Relaxed structures: HfZr5N6

Biaxial strain was applied to HfZr5N6 in the (10-10) plane. Positive strain is tensile. The atoms and the rest of the lattice relaxed, so that the only stress is the imposed one.

HfZr5N6 (P-6m2), +1.2% biaxial strain in the (10-10) plane, relaxed in r2SCAN (VASP):
{"group": "Amm2", "cell": {"a": 16.636, "b": 3.216, "c": 5.469}, "sites": [["Hf", "2a", 0, 0, 0.6676], ["N", "4c", 0.081, 0, 0], ["N", "4c", 0.2491, 0, 0.9999], ["N", "4c", 0.4164, 0, 0.9999], ["Zr", "2b", 0.5, 0, 0.3327], ["Zr", "4c", 0.1658, 0, 0.3327], ["Zr", "4c", 0.3329, 0, 0.6672]]}

HfZr5N6 (P-6m2), +1.2% biaxial strain in the (10-10) plane, relaxed in PBEsol (VASP):
{"group": "Amm2", "cell": {"a": 16.5, "b": 3.195, "c": 5.432}, "sites": [["Hf", "2a", 0, 0, 0.6672], ["N", "4c", 0.0813, 0, 0], ["N", "4c", 0.2491, 0, 0.9999], ["N", "4c", 0.4164, 0, 0], ["Zr", "2b", 0.5, 0, 0.3331], ["Zr", "4c", 0.1659, 0, 0.3331], ["Zr", "4c", 0.3329, 0, 0.6669]]}

HfZr5N6 (P-6m2), +2.4% biaxial strain in the (10-10) plane, relaxed in r2SCAN (VASP):
{"group": "Amm2", "cell": {"a": 16.833, "b": 3.254, "c": 5.436}, "sites": [["Hf", "2b", 0.5, 0, 0.331], ["N", "4c", 0.0836, 0, 0.0001], ["N", "4c", 0.251, 0, 0.0002], ["N", "4c", 0.4192, 0, 0.9999], ["Zr", "2a", 0, 0, 0.6682], ["Zr", "4c", 0.1671, 0, 0.3319], ["Zr", "4c", 0.3342, 0, 0.6683]]}

HfZr5N6 (P-6m2), +2.4% biaxial strain in the (10-10) plane, relaxed in PBEsol (VASP):
{"group": "Amm2", "cell": {"a": 16.696, "b": 3.232, "c": 5.398}, "sites": [["Hf", "2a", 0, 0, 0.668], ["N", "4c", 0.0812, 0, 0.0001], ["N", "4c", 0.2491, 0, 0.9998], ["N", "4c", 0.4164, 0, 0.9999], ["Zr", "2b", 0.5, 0, 0.3326], ["Zr", "4c", 0.1659, 0, 0.3325], ["Zr", "4c", 0.3329, 0, 0.6674]]}

HfZr5N6 (P-6m2), +3.6% biaxial strain in the (10-10) plane, relaxed in r2SCAN (VASP):
{"group": "Amm2", "cell": {"a": 17.03, "b": 3.292, "c": 5.404}, "sites": [["Hf", "2a", 0, 0, 0.6706], ["N", "4c", 0.0807, 0, 0.0002], ["N", "4c", 0.249, 0, 0.9997], ["N", "4c", 0.4164, 0, 0.9998], ["Zr", "2b", 0.5, 0, 0.3305], ["Zr", "4c", 0.1658, 0, 0.3304], ["Zr", "4c", 0.3329, 0, 0.6694]]}

HfZr5N6 (P-6m2), +3.6% biaxial strain in the (10-10) plane, relaxed in PBEsol (VASP):
{"group": "Amm2", "cell": {"a": 16.891, "b": 3.27, "c": 5.363}, "sites": [["Hf", "2a", 0, 0, 0.6691], ["N", "4c", 0.0811, 0, 0.0001], ["N", "4c", 0.249, 0, 0.9997], ["N", "4c", 0.4164, 0, 0.9999], ["Zr", "2b", 0.5, 0, 0.3318], ["Zr", "4c", 0.1659, 0, 0.3316], ["Zr", "4c", 0.333, 0, 0.6682]]}

HfZr5N6 (P-6m2), +3.6% biaxial strain in the (10-10) plane, other dimensions held, relaxed in r2SCAN (VASP):
{"group": "Amm2", "cell": {"a": 17.03, "b": 3.292, "c": 5.503}, "sites": [["Hf", "2a", 0, 0, 0.6702], ["N", "4c", 0.0807, 0, 0.0001], ["N", "4c", 0.249, 0, 0.9998], ["N", "4c", 0.4164, 0, 0.9999], ["Zr", "2b", 0.5, 0, 0.3306], ["Zr", "4c", 0.1658, 0, 0.3306], ["Zr", "4c", 0.3329, 0, 0.6692]]}

HfZr5N6 (P-6m2), +3.6% biaxial strain in the (10-10) plane, other dimensions held, relaxed in PBEsol (VASP):
{"group": "Amm2", "cell": {"a": 16.891, "b": 3.27, "c": 5.467}, "sites": [["Hf", "2a", 0, 0, 0.6691], ["N", "4c", 0.0811, 0, 0.0001], ["N", "4c", 0.2491, 0, 0.9998], ["N", "4c", 0.4164, 0, 0.9999], ["Zr", "2b", 0.5, 0, 0.3315], ["Zr", "4c", 0.166, 0, 0.3314], ["Zr", "4c", 0.333, 0, 0.6684]]}
